Nb2As3P (Cm)

The starting structure is that of NbAs2 (C2/m), with 1/4 of the As replaced by P in one ordered arrangement.

Structure relaxed by PBEsol in our DFT code. Relaxed separately: the machine-learned potential SevenNet-0.

Computing times, on virtual CPUs of a shared Intel Xeon (Granite Rapids) server
Method | k-points | One run
PBEsol (our DFT code) | 12×12×6 | 5 min on 1 CPU
r2SCAN (VASP) | 12×12×6 | not given
SevenNet-0 | n/a | under 1 s on 1 CPU
One run is the wall time to compute the 6-atom cell from scratch, at fixed geometry with those k-points, plus any analysis of its bands, orbitals and charges, which differs between methods.

The formation energy's elemental references include orthorhombic P.

The crystal is monoclinic (Cm). Its primitive cell in POSCAR format:
Nb2As3P
1.0
4.5989 -1.6634 0.0172
4.5989 1.6634 0.0172
-3.761 0 6.7471
P As Nb
1 3 2
Direct
0.4055 0.4055 0.1025
0.8578 0.8578 0.4724
0.1411 0.1411 0.529
0.5962 0.5962 0.8932
0.1551 0.1551 0.1937
0.8444 0.8444 0.8092

Formation energy (eV/atom): PBEsol gives −0.628, SevenNet-0 gives −0.576
Volume per atom (Å³): PBEsol gives 17.24, SevenNet-0 gives 18.15
Bulk modulus (GPa): SevenNet-0 gives 120

It has no band gap in PBEsol.

At 0 K, SevenNet-0 finds no imaginary vibration in a supercell of 48 atoms.